Relaxed structures: Co10CuNi

In Co10CuNi, every Ni atom was replaced by Fe, Ru or Pd. Each began in the structure of Co10CuNi, and the atoms and the lattice relaxed within its symmetry.

Co10CuNi (Cm), spin-polarized, relaxed in PBEsol (VASP):
{"group": "Cm", "cell": {"a": 4.904, "b": 7.948, "c": 6.52, "beta": 100.86}, "sites": [["Co", "2a", 0.0269, 0.5, 0.111], ["Co", "2a", 0.0288, 0, 0.1117], ["Co", "2a", 0.1958, 0.5, 0.7833], ["Co", "2a", 0.1963, 0, 0.7843], ["Co", "4b", 0.0829, 0.25, 0.3316], ["Co", "4b", 0.2501, 0.2505, 0.0005], ["Co", "4b", 0.4174, 0.2469, 0.6696], ["Cu", "2a", 0.3621, 0.5, 0.448], ["Ni", "2a", 0.3613, 0, 0.4454]]}
